Relaxed structures: In2Si2O7

In In2Si2O7, one In atom in 8 was replaced by Zn, Cd or Pb. All runs used one cell of 44 atoms, in which the atoms and the lattice relaxed.

In2Si2O7 (Fd-3m), relaxed in r2SCAN+rVV10:
{"group": "Fd-3m", "origin": 2, "cell": {"a": 9.413}, "sites": [["In", "16d", 0, 0, 0.5], ["O", "8b", 0.125, 0.125, 0.625], ["O", "48f", 0.0712, 0.375, 0.375], ["Si", "16c", 0, 0, 0]]}

Zn substituting for In in In2Si2O7 (Fd-3m), 1 in 8, spin-polarized, relaxed in r2SCAN:
{"group": "P2/m", "cell": {"a": 6.635, "b": 6.672, "c": 9.405, "beta": 90.49}, "sites": [["In", "1b", 0, 0.5, 0], ["In", "1e", 0.5, 0.5, 0], ["In", "1g", 0.5, 0, 0.5], ["In", "4o", 0.2436, 0.2471, 0.7462], ["O", "2m", 0.2389, 0, 0.6166], ["O", "2m", 0.2489, 0, 0.9281], ["O", "2m", 0.2555, 0, 0.3179], ["O", "2n", 0.2483, 0.5, 0.8715], ["O", "2n", 0.2496, 0.5, 0.5698], ["O", "2n", 0.2518, 0.5, 0.1768], ["O", "4o", 0.0556, 0.3071, 0.3733], ["O", "4o", 0.0556, 0.1957, 0.1244], ["O", "4o", 0.4475, 0.3046, 0.3747], ["O", "4o", 0.4479, 0.1959, 0.125], ["Si", "1a", 0, 0, 0], ["Si", "1d", 0.5, 0, 0], ["Si", "1f", 0, 0.5, 0.5], ["Si", "1h", 0.5, 0.5, 0.5], ["Si", "4o", 0.2514, 0.2494, 0.2498], ["Zn", "1c", 0, 0, 0.5]]}

Zn substituting for In in In2Si2O7 (Fd-3m), 1 in 8, spin-polarized, relaxed in PBEsol:
{"group": "P2/m", "cell": {"a": 6.646, "b": 6.682, "c": 9.418, "beta": 90.47}, "sites": [["In", "1b", 0, 0.5, 0], ["In", "1e", 0.5, 0.5, 0], ["In", "1g", 0.5, 0, 0.5], ["In", "4o", 0.2437, 0.2472, 0.7459], ["O", "2m", 0.2384, 0, 0.6163], ["O", "2m", 0.2489, 0, 0.9277], ["O", "2m", 0.2554, 0, 0.3184], ["O", "2n", 0.2483, 0.5, 0.8714], ["O", "2n", 0.2497, 0.5, 0.57], ["O", "2n", 0.2518, 0.5, 0.1765], ["O", "4o", 0.0551, 0.3065, 0.3734], ["O", "4o", 0.0553, 0.196, 0.1244], ["O", "4o", 0.448, 0.3042, 0.3747], ["O", "4o", 0.4482, 0.1963, 0.1249], ["Si", "1a", 0, 0, 0], ["Si", "1d", 0.5, 0, 0], ["Si", "1f", 0, 0.5, 0.5], ["Si", "1h", 0.5, 0.5, 0.5], ["Si", "4o", 0.2512, 0.2492, 0.25], ["Zn", "1c", 0, 0, 0.5]]}

Zn substituting for In in In2Si2O7 (Fd-3m), 1 in 8, spin-polarized, relaxed in r2SCAN+rVV10:
{"group": "P2/m", "cell": {"a": 6.623, "b": 6.658, "c": 9.386, "beta": 90.46}, "sites": [["In", "1b", 0, 0.5, 0], ["In", "1e", 0.5, 0.5, 0], ["In", "1g", 0.5, 0, 0.5], ["In", "4o", 0.2439, 0.247, 0.7462], ["O", "2m", 0.2387, 0, 0.6165], ["O", "2m", 0.2489, 0, 0.928], ["O", "2m", 0.2552, 0, 0.318], ["O", "2n", 0.2484, 0.5, 0.8715], ["O", "2n", 0.2496, 0.5, 0.5699], ["O", "2n", 0.2518, 0.5, 0.1768], ["O", "4o", 0.0555, 0.1959, 0.1244], ["O", "4o", 0.0556, 0.3069, 0.3734], ["O", "4o", 0.4476, 0.3044, 0.3747], ["O", "4o", 0.4479, 0.196, 0.125], ["Si", "1a", 0, 0, 0], ["Si", "1d", 0.5, 0, 0], ["Si", "1f", 0, 0.5, 0.5], ["Si", "1h", 0.5, 0.5, 0.5], ["Si", "4o", 0.2513, 0.2494, 0.2498], ["Zn", "1c", 0, 0, 0.5]]}

Cd substituting for In in In2Si2O7 (Fd-3m), 1 in 8, spin-polarized, relaxed in r2SCAN:
{"group": "P2/m", "cell": {"a": 6.663, "b": 6.701, "c": 9.448, "beta": 90.46}, "sites": [["Cd", "1c", 0, 0, 0.5], ["In", "1b", 0, 0.5, 0], ["In", "1e", 0.5, 0.5, 0], ["In", "1g", 0.5, 0, 0.5], ["In", "4o", 0.2464, 0.2493, 0.7493], ["O", "2m", 0.2491, 0, 0.9311], ["O", "2m", 0.2572, 0, 0.3164], ["O", "2m", 0.2608, 0, 0.6297], ["O", "2n", 0.2485, 0.5, 0.8735], ["O", "2n", 0.2498, 0.5, 0.5708], ["O", "2n", 0.2518, 0.5, 0.1756], ["O", "4o", 0.0546, 0.3096, 0.3716], ["O", "4o", 0.0547, 0.1959, 0.1247], ["O", "4o", 0.4445, 0.3064, 0.375], ["O", "4o", 0.4482, 0.1967, 0.1248], ["Si", "1a", 0, 0, 0], ["Si", "1d", 0.5, 0, 0], ["Si", "1f", 0, 0.5, 0.5], ["Si", "1h", 0.5, 0.5, 0.5], ["Si", "4o", 0.2515, 0.2506, 0.2492]]}

Cd substituting for In in In2Si2O7 (Fd-3m), 1 in 8, spin-polarized, relaxed in PBEsol:
{"group": "P2/m", "cell": {"a": 6.672, "b": 6.711, "c": 9.458, "beta": 90.44}, "sites": [["Cd", "1c", 0, 0, 0.5], ["In", "1b", 0, 0.5, 0], ["In", "1e", 0.5, 0.5, 0], ["In", "1g", 0.5, 0, 0.5], ["In", "4o", 0.2462, 0.2495, 0.749], ["O", "2m", 0.2492, 0, 0.9305], ["O", "2m", 0.2574, 0, 0.3167], ["O", "2m", 0.2597, 0, 0.6291], ["O", "2n", 0.2486, 0.5, 0.8734], ["O", "2n", 0.2499, 0.5, 0.571], ["O", "2n", 0.2518, 0.5, 0.1752], ["O", "4o", 0.0542, 0.309, 0.3716], ["O", "4o", 0.0544, 0.1962, 0.1246], ["O", "4o", 0.4451, 0.3059, 0.375], ["O", "4o", 0.4485, 0.1971, 0.1248], ["Si", "1a", 0, 0, 0], ["Si", "1d", 0.5, 0, 0], ["Si", "1f", 0, 0.5, 0.5], ["Si", "1h", 0.5, 0.5, 0.5], ["Si", "4o", 0.2513, 0.2505, 0.2493]]}

Cd substituting for In in In2Si2O7 (Fd-3m), 1 in 8, spin-polarized, relaxed in r2SCAN+rVV10:
{"group": "P2/m", "cell": {"a": 6.65, "b": 6.687, "c": 9.429, "beta": 90.45}, "sites": [["Cd", "1c", 0, 0, 0.5], ["In", "1b", 0, 0.5, 0], ["In", "1e", 0.5, 0.5, 0], ["In", "1g", 0.5, 0, 0.5], ["In", "4o", 0.2465, 0.2493, 0.7493], ["O", "2m", 0.2492, 0, 0.931], ["O", "2m", 0.2571, 0, 0.3165], ["O", "2m", 0.2606, 0, 0.6297], ["O", "2n", 0.2485, 0.5, 0.8735], ["O", "2n", 0.2498, 0.5, 0.5709], ["O", "2n", 0.2518, 0.5, 0.1756], ["O", "4o", 0.0546, 0.3095, 0.3717], ["O", "4o", 0.0546, 0.196, 0.1247], ["O", "4o", 0.4447, 0.3062, 0.375], ["O", "4o", 0.4483, 0.1968, 0.1248], ["Si", "1a", 0, 0, 0], ["Si", "1d", 0.5, 0, 0], ["Si", "1f", 0, 0.5, 0.5], ["Si", "1h", 0.5, 0.5, 0.5], ["Si", "4o", 0.2515, 0.2506, 0.2492]]}

Pb substituting for In in In2Si2O7 (Fd-3m), 1 in 8, spin-polarized, relaxed in r2SCAN:
{"group": "P2/m", "cell": {"a": 6.684, "b": 6.717, "c": 9.478, "beta": 90.4}, "sites": [["In", "1b", 0, 0.5, 0], ["In", "1e", 0.5, 0.5, 0], ["In", "1g", 0.5, 0, 0.5], ["In", "4o", 0.251, 0.2519, 0.7522], ["O", "2m", 0.2497, 0, 0.9318], ["O", "2m", 0.257, 0, 0.3171], ["O", "2m", 0.2683, 0, 0.6358], ["O", "2n", 0.2488, 0.5, 0.8759], ["O", "2n", 0.25, 0.5, 0.5714], ["O", "2n", 0.2512, 0.5, 0.1764], ["O", "4o", 0.054, 0.1958, 0.1251], ["O", "4o", 0.0541, 0.3094, 0.3718], ["O", "4o", 0.4439, 0.306, 0.3753], ["O", "4o", 0.448, 0.1972, 0.1247], ["Pb", "1c", 0, 0, 0.5], ["Si", "1a", 0, 0, 0], ["Si", "1d", 0.5, 0, 0], ["Si", "1f", 0, 0.5, 0.5], ["Si", "1h", 0.5, 0.5, 0.5], ["Si", "4o", 0.2521, 0.2512, 0.2485]]}

Pb substituting for In in In2Si2O7 (Fd-3m), 1 in 8, spin-polarized, relaxed in PBEsol (doubtful):
{"group": "P2/m", "cell": {"a": 6.701, "b": 6.72, "c": 9.494, "beta": 90.35}, "sites": [["In", "1b", 0, 0.5, 0], ["In", "1e", 0.5, 0.5, 0], ["In", "1g", 0.5, 0, 0.5], ["In", "4o", 0.2514, 0.2518, 0.7523], ["O", "2m", 0.2497, 0, 0.9314], ["O", "2m", 0.2568, 0, 0.3171], ["O", "2m", 0.2681, 0, 0.6355], ["O", "2n", 0.2488, 0.5, 0.8761], ["O", "2n", 0.25, 0.5, 0.5721], ["O", "2n", 0.2514, 0.5, 0.1762], ["O", "4o", 0.0535, 0.1963, 0.1252], ["O", "4o", 0.054, 0.3092, 0.3721], ["O", "4o", 0.4441, 0.3055, 0.3753], ["O", "4o", 0.4481, 0.1975, 0.1246], ["Pb", "1c", 0, 0, 0.5], ["Si", "1a", 0, 0, 0], ["Si", "1d", 0.5, 0, 0], ["Si", "1f", 0, 0.5, 0.5], ["Si", "1h", 0.5, 0.5, 0.5], ["Si", "4o", 0.2521, 0.2511, 0.2485]]}

Pb substituting for In in In2Si2O7 (Fd-3m), 1 in 8, spin-polarized, relaxed in r2SCAN+rVV10:
{"group": "P2/m", "cell": {"a": 6.671, "b": 6.703, "c": 9.46, "beta": 90.4}, "sites": [["In", "1b", 0, 0.5, 0], ["In", "1e", 0.5, 0.5, 0], ["In", "1g", 0.5, 0, 0.5], ["In", "4o", 0.2508, 0.2519, 0.7522], ["O", "2m", 0.2497, 0, 0.9317], ["O", "2m", 0.257, 0, 0.3171], ["O", "2m", 0.2682, 0, 0.6358], ["O", "2n", 0.2488, 0.5, 0.8759], ["O", "2n", 0.2499, 0.5, 0.5715], ["O", "2n", 0.2513, 0.5, 0.1763], ["O", "4o", 0.0539, 0.1959, 0.1251], ["O", "4o", 0.0541, 0.3094, 0.3717], ["O", "4o", 0.444, 0.3059, 0.3753], ["O", "4o", 0.448, 0.1973, 0.1247], ["Pb", "1c", 0, 0, 0.5], ["Si", "1a", 0, 0, 0], ["Si", "1d", 0.5, 0, 0], ["Si", "1f", 0, 0.5, 0.5], ["Si", "1h", 0.5, 0.5, 0.5], ["Si", "4o", 0.2521, 0.2512, 0.2485]]}
